Relaxed structures: TiTa3C3

Films of TiTa3C3 with (11-20) faces were cut to different thicknesses. Each has the bulk's composition, and bare surfaces. Indices refer to the conventional cell of the ordered crystal (R3m). The in-plane lattice was held at the bulk's, and all atoms relaxed.

The (11-20) surface of TiTa3C3 (R3m), 4.6 Å film, relaxed in LDA:
21
Lattice="10.0859 0.0001 0 -0.936 5.2385 0 0 0 16.0726" pbc="T T F"
C 7.07 2.243 6.535
C -0.263 2.677 6.508
C 4.016 5.134 6.532
Ti 5.584 3.675 6.64
Ta 8.634 0.928 6.653
Ta 3.564 1.319 6.653
Ta 0.484 4.514 6.663
C 0.039 0.081 8.036
Ti 6.091 1.076 8.036
Ta 0.964 1.953 8.036
C 4.584 2.584 8.036
Ta 8.189 3.347 8.036
Ta 3.028 4.073 8.036
C 6.591 4.816 8.036
Ta 8.634 0.928 9.42
Ta 3.564 1.319 9.42
Ti 5.584 3.675 9.432
Ta 0.484 4.514 9.41
C 7.07 2.243 9.538
C 4.016 5.134 9.541
C -0.263 2.677 9.565

The (11-20) surface of TiTa3C3 (R3m), 6.1 Å film, relaxed in LDA:
28
Lattice="10.0859 0.0001 0 -0.936 5.2385 0 0 0 17.6088" pbc="T T F"
C -0.314 2.709 6.513
Ta 8.608 0.935 6.591
Ta 3.538 1.362 6.584
C 7.084 2.227 6.582
Ta 0.515 4.533 6.635
C 3.969 5.128 6.555
Ti 5.599 3.652 6.693
Ta 0.955 1.945 7.944
C 0.141 0.036 8.01
Ti 6.056 1.059 8.013
C 4.539 2.555 8.007
Ta 3.029 4.07 8.035
C 6.633 4.831 7.956
Ta 8.245 3.358 8.06
Ta 8.713 0.738 9.548
Ta 3.497 1.451 9.574
C -0.327 2.655 9.599
Ti 5.588 3.678 9.595
C 4.071 5.175 9.602
C 7.101 2.211 9.653
Ta 0.487 4.564 9.664
Ti 6.067 1.032 10.916
Ta 0.983 1.913 10.974
Ta 8.14 3.554 11.018
Ta 3.07 3.982 11.025
C 6.616 4.847 11.027
C 0.154 0.089 11.096
C 4.437 2.509 11.054

The (11-20) surface of TiTa3C3 (R3m), 7.7 Å film, relaxed in LDA:
35
Lattice="10.0859 0.0001 0 -0.936 5.2385 0 0 0 19.1451" pbc="T T F"
C -0.288 2.684 6.507
Ta 8.625 0.931 6.598
Ta 3.559 1.382 6.601
C 7.049 2.216 6.555
C 3.983 5.144 6.557
Ti 5.569 3.661 6.698
Ta 0.541 4.52 6.651
C 0.093 0.053 7.979
Ta 0.958 1.964 8.007
C 4.535 2.572 8.043
Ta 8.214 3.324 8.003
Ta 3.012 4.097 8.037
C 6.636 4.816 7.964
Ti 6.086 1.068 8.053
Ta 8.72 0.715 9.573
Ta 3.53 1.426 9.573
C 7.116 2.207 9.573
C -0.329 2.65 9.573
Ti 5.573 3.678 9.573
Ta 0.429 4.587 9.573
C 4.08 5.185 9.573
Ti 6.086 1.068 11.092
Ta 0.958 1.964 11.138
C 4.535 2.572 11.102
Ta 8.214 3.324 11.142
Ta 3.012 4.097 11.108
C 0.093 0.053 11.166
C 6.636 4.816 11.181
Ti 5.569 3.661 12.447
Ta 8.625 0.931 12.548
Ta 3.559 1.382 12.544
Ta 0.541 4.52 12.494
C 7.049 2.216 12.59
C -0.288 2.684 12.638
C 3.983 5.144 12.588
